Crystal record: MgCd3Ge2O8 (R-3m)

MgCd3Ge2O8 was modelled from MgCd3Sn2O8 (R-3m; itself made from Cd2SnO4 by substitution) by replacing Sn by Ge.

How was it computed?
Our DFT code relaxed the cell in r2SCAN, with our DFT code's soft PAW datasets, plane waves to 500 eV, Gaussian smearing of 0.02 eV. That geometry also served for the hybrid HSE06 (VASP).

Computing times, on virtual CPUs of a shared AMD EPYC server
Method | k-points | One run
r2SCAN (our DFT code) | 5×5×5 | 50 s on 1 CPU
mBJ (VASP) | 5×5×5 | not given
TASK (VASP) | 5×5×5 | not given
HISS (our DFT code) | 3×3×3 | 62 s on 1 CPU
HSE06 (VASP) | 3×3×3 | not given
One run is the wall time to compute the 14-atom cell from scratch, at fixed geometry with those k-points, plus any analysis of its bands, orbitals and charges, which differs between methods.

For the thermal conductivity, force constants were fitted to randomly displaced supercells, with k-meshes of their own, for the phonons' Boltzmann equation with three-phonon, four-phonon and isotope scattering. The crystal is perfect, ordered and at its 0 K volume, and conduction and scattering by electrons are left out. With r2SCAN or PBEsol, half of about 90 measured crystals came within a fifth and nine in ten within a factor of 2, not counting the softest and most anharmonic, for which no value is given. Heat that tunnels between modes is added, by Wigner's formula. A random alloy can conduct several times less than an ordered one, and tens of times less if its masses differ widely. A learned potential lacks long-range dipole forces, and is typically 10 to 25% from DFT.

Where are the atoms?
The crystal is trigonal, R-3m (No. 166, hexagonal axes), with a = 6.097 Å, c = 15.568 Å. Its sites are O 6c (0, 0, 0.2588), 18h (0.1723, 0.3446, 0.0748); Mg 3a (0, 0, 0); Cd 9d (0, 1/2, 1/2); Ge 6c (0, 0, 0.3724).

What does the calculation predict?
Property | Method and value
Band gap (eV) | r2SCAN gives 1.69, HSE06 gives 2.74
Formation energy (eV/atom) | r2SCAN gives −1.734
Volume per atom (Å³) | r2SCAN gives 11.93
Mean lattice thermal conductivity at 300 K (W/(m K)) | r2SCAN gives 7.69

In r2SCAN the gap is direct; the valence edge is mainly O p; the conduction edge is mainly Cd s and O s. The hybrid HISS in our DFT code disagrees on the band gap, giving 3.79 eV. Local-orbital PBEsol in the program SIESTA disagrees on the band gap, giving 0.92 eV.

What is known of its stability?
At 0 K, r2SCAN finds no imaginary vibration at the zone centre.